Relaxed structures: Ta5Ni4P4

In Ta5Ni4P4, one Ni atom in 8 was replaced by Al or Co. All runs used one cell of 26 atoms, in which the atoms and the lattice relaxed.

Ta5Ni4P4 (P-1), relaxed in HSE06:
{"group": "P-1", "cell": {"a": 3.501, "b": 7.196, "c": 7.197, "alpha": 86.6, "beta": 75.93, "gamma": 75.93}, "sites": [["Ni", "2i", 0.1116, 0.3009, 0.4758], ["Ni", "2i", 0.4125, 0.4759, 0.6992], ["P", "2i", 0.055, 0.6849, 0.2051], ["P", "2i", 0.2603, 0.795, 0.6849], ["Ta", "1a", 0, 0, 0], ["Ta", "2i", 0.3054, 0.3255, 0.0637], ["Ta", "2i", 0.3688, 0.9362, 0.3255]]}

Ta5Ni4P4 (P-1), relaxed in HSEsol:
{"group": "P-1", "cell": {"a": 3.478, "b": 7.146, "c": 7.147, "alpha": 86.6, "beta": 75.92, "gamma": 75.93}, "sites": [["Ni", "2i", 0.1111, 0.3021, 0.4755], ["Ni", "2i", 0.4134, 0.4755, 0.6979], ["P", "2i", 0.0548, 0.6847, 0.2057], ["P", "2i", 0.2607, 0.7944, 0.6847], ["Ta", "1a", 0, 0, 0], ["Ta", "2i", 0.3052, 0.3259, 0.0637], ["Ta", "2i", 0.3686, 0.9363, 0.3259]]}

Al substituting for Ni in Ta5Ni4P4 (P-1), 1 in 8, relaxed in r2SCAN:
26
Lattice="-0.0007 0.0012 7.0151 -4.988 5.0033 -1.7524 -4.9279 -4.9438 -1.7541" pbc="T T T"
Ta -7.942 -1.225 -1.759
Ni -6.02 0.907 -1.766
Ta -4.935 -4.922 -1.749
P -5.507 -2.369 -1.749
Ta -3.622 -3.006 -0.002
Ni -5.808 -1.053 0.01
P -2.588 -0.507 0.001
Ta -9.889 0.078 -0.002
P -7.336 0.602 0.001
Ni -4.097 1.149 0.001
Ta -6.287 3.074 -0.049
P -4.426 2.501 1.717
P -5.481 -2.368 1.751
Ta -7.982 -1.284 1.763
Ni -3.847 -0.827 1.793
Ni -6.033 0.934 1.768
Ta -1.966 1.323 1.782
Ta -3.632 -3.03 3.511
Ni -5.814 -1.057 3.5
P -2.447 -0.619 3.505
P -7.361 0.607 3.509
Al -4.325 0.874 3.505
Ta -6.268 3.093 3.56
Ni -3.851 -0.834 5.22
Ta -1.964 1.309 5.23
P -4.415 2.493 5.3

Al substituting for Ni in Ta5Ni4P4 (P-1), 1 in 8, relaxed in PBEsol:
26
Lattice="-0.0006 0.0012 6.9955 -4.9659 4.983 -1.7476 -4.9078 -4.9255 -1.7493" pbc="T T T"
Ta -7.905 -1.22 -1.753
Ni -5.994 0.898 -1.758
Ta -4.914 -4.902 -1.743
P -5.488 -2.367 -1.744
Ta -6.256 3.058 -0.051
Ta -3.611 -2.993 -0.002
Ni -5.777 -1.045 0.009
P -2.569 -0.509 0.001
Ta -9.848 0.076 -0.004
P -7.314 0.603 0.001
Ni -4.084 1.14 0.002
P -5.464 -2.366 1.745
P -4.405 2.499 1.713
Ta -7.944 -1.272 1.756
Ni -3.832 -0.826 1.784
Ni -6.008 0.927 1.759
Ta -1.961 1.316 1.777
Ta -3.619 -3.012 3.501
Ni -5.792 -1.056 3.49
P -2.43 -0.623 3.495
P -7.334 0.609 3.499
Al -4.305 0.868 3.494
Ta -6.237 3.077 3.553
Ni -3.837 -0.832 5.209
Ta -1.958 1.301 5.216
P -4.389 2.489 5.284

Al substituting for Ni in Ta5Ni4P4 (P-1), 1 in 8, relaxed in HSE06:
26
Lattice="-0.0004 0.0013 7.005 -4.9815 4.9955 -1.7501 -4.922 -4.9367 -1.7519" pbc="T T T"
Ta -7.938 -1.22 -1.757
Ni -6.012 0.916 -1.768
Ta -4.93 -4.916 -1.747
P -5.499 -2.364 -1.747
Ta -3.62 -3.003 0
Ni -5.81 -1.06 0.008
P -2.587 -0.509 0.001
Ta -9.876 0.079 -0.002
P -7.32 0.603 0
Ni -4.081 1.154 0.002
Ta -6.276 3.074 -0.047
P -5.474 -2.36 1.749
P -4.416 2.493 1.716
Ta -7.974 -1.28 1.76
Ni -3.834 -0.83 1.795
Ni -6.028 0.942 1.77
Ta -1.959 1.32 1.779
Ta -3.629 -3.028 3.504
Ni -5.817 -1.062 3.496
P -2.444 -0.614 3.498
P -7.352 0.608 3.505
Al -4.34 0.854 3.499
Ta -6.257 3.095 3.552
Ni -3.837 -0.839 5.206
Ta -1.958 1.306 5.223
P -4.406 2.484 5.29

Al substituting for Ni in Ta5Ni4P4 (P-1), 1 in 8, relaxed in HSEsol:
26
Lattice="-0.0005 0.0012 6.9626 -4.9447 4.9603 -1.7395 -4.8879 -4.9041 -1.7412" pbc="T T T"
Ni -5.968 0.903 -1.755
Ta -4.895 -4.883 -1.736
P -5.461 -2.345 -1.736
Ta -7.878 -1.214 -1.745
Ta -3.597 -2.982 -0.001
Ni -5.759 -1.049 0.008
P -2.573 -0.508 0.001
Ta -9.805 0.076 -0.003
P -7.265 0.598 0
Ni -4.06 1.139 0.002
Ta -6.229 3.05 -0.047
P -5.437 -2.341 1.738
Ta -7.915 -1.269 1.749
P -4.383 2.473 1.704
Ni -3.81 -0.823 1.783
Ni -5.983 0.929 1.756
Ta -1.946 1.31 1.767
Ta -3.605 -3.005 3.483
Ni -5.773 -1.055 3.474
P -2.429 -0.612 3.477
P -7.294 0.603 3.484
Al -4.311 0.847 3.478
Ta -6.209 3.071 3.531
Ni -3.813 -0.831 5.176
Ta -1.946 1.296 5.193
P -4.372 2.464 5.26

Co substituting for Ni in Ta5Ni4P4 (P-1), 1 in 8, relaxed in r2SCAN:
26
Lattice="0 -0.0004 7.0008 -4.9389 4.9337 -1.7505 -4.9544 -4.949 -1.7499" pbc="T T T"
P -5.487 -2.384 -1.751
Ta -7.974 -1.324 -1.754
Ni -6.048 0.838 -1.751
Ta -3.656 -3.022 -0.002
Ni -5.812 -1.11 -0.001
P -2.566 -0.549 0
P -7.326 0.529 0.001
Ni -4.097 1.083 0
Ta -6.235 3.005 0.006
Ni -3.856 -0.86 1.748
Ta -1.927 1.288 1.747
P -5.494 -2.386 1.751
Ta -7.967 -1.301 1.754
Ni -6.041 0.841 1.75
P -4.395 2.357 1.758
Ta -4.941 4.929 1.753
Ta -3.653 -3.012 3.501
Ni -5.795 -1.099 3.502
P -2.581 -0.53 3.502
P -7.323 0.528 3.499
Co -4.056 1.132 3.499
Ta -6.24 3.003 3.496
P -4.401 2.353 5.242
Ta -4.937 4.928 5.247
Ni -3.858 -0.853 5.254
Ta -1.929 1.296 5.254

Co substituting for Ni in Ta5Ni4P4 (P-1), 1 in 8, relaxed in PBEsol:
26
Lattice="0 -0.0004 6.981 -4.9181 4.9133 -1.7455 -4.9331 -4.9281 -1.745" pbc="T T T"
P -5.467 -2.38 -1.746
Ta -7.937 -1.316 -1.749
Ni -6.018 0.832 -1.746
Ta -3.642 -3.006 -0.002
Ni -5.783 -1.101 -0.001
P -2.549 -0.551 0
P -7.301 0.532 0.001
Ni -4.084 1.075 0
Ta -6.207 2.99 0.005
P -5.475 -2.382 1.746
Ta -7.931 -1.294 1.748
Ni -3.843 -0.852 1.744
Ni -6.012 0.833 1.746
Ta -1.922 1.282 1.742
Ta -4.92 4.909 1.748
P -4.373 2.354 1.753
Ta -3.639 -2.997 3.492
Ni -5.767 -1.091 3.492
P -2.562 -0.532 3.492
P -7.299 0.53 3.489
Co -4.045 1.123 3.49
Ta -6.212 2.987 3.486
Ni -3.845 -0.845 5.239
Ta -1.924 1.289 5.24
P -4.378 2.351 5.228
Ta -4.916 4.908 5.232

Co substituting for Ni in Ta5Ni4P4 (P-1), 1 in 8, relaxed in HSE06:
26
Lattice="0.0002 -0.0004 6.9938 -4.9293 4.9208 -1.7489 -4.9492 -4.9405 -1.7483" pbc="T T T"
Ta -7.967 -1.323 -1.753
P -5.478 -2.376 -1.749
Ni -6.049 0.84 -1.748
Ta -3.656 -3.015 -0.001
Ni -5.816 -1.12 -0.001
P -2.564 -0.55 0
P -7.313 0.526 0
Ni -4.08 1.09 0
Ta -6.22 2.995 0.006
P -5.487 -2.38 1.749
Ni -3.844 -0.866 1.744
Ni -6.041 0.842 1.747
Ta -1.919 1.278 1.743
Ta -7.958 -1.297 1.752
P -4.387 2.341 1.761
Ta -4.933 4.914 1.751
Ta -3.653 -3.006 3.497
Ni -5.794 -1.108 3.498
P -2.587 -0.526 3.498
P -7.309 0.524 3.496
Co -4.031 1.141 3.496
Ta -6.227 2.993 3.491
P -4.394 2.338 5.232
Ta -4.926 4.914 5.242
Ni -3.845 -0.859 5.252
Ta -1.921 1.29 5.251

Co substituting for Ni in Ta5Ni4P4 (P-1), 1 in 8, relaxed in HSEsol:
26
Lattice="0.0002 -0.0004 6.9472 -4.8957 4.8878 -1.7372 -4.9145 -4.9064 -1.7367" pbc="T T T"
P -5.439 -2.355 -1.738
Ta -7.91 -1.313 -1.741
Ni -6.002 0.828 -1.737
Ta -3.629 -2.994 -0.001
Ni -5.768 -1.107 -0.001
P -2.551 -0.545 0
P -7.258 0.523 0
Ni -4.059 1.079 0
Ta -6.178 2.974 0.006
P -5.448 -2.358 1.737
Ta -7.901 -1.289 1.74
Ni -3.821 -0.853 1.732
Ni -5.995 0.83 1.735
Ta -1.907 1.272 1.731
P -4.357 2.322 1.749
Ta -4.899 4.882 1.739
Ta -3.627 -2.985 3.474
Ni -5.747 -1.095 3.475
P -2.573 -0.523 3.475
P -7.254 0.521 3.472
Co -4.012 1.127 3.473
Ta -6.185 2.972 3.468
Ni -3.822 -0.846 5.217
Ta -1.909 1.282 5.215
P -4.364 2.319 5.197
Ta -4.893 4.882 5.207
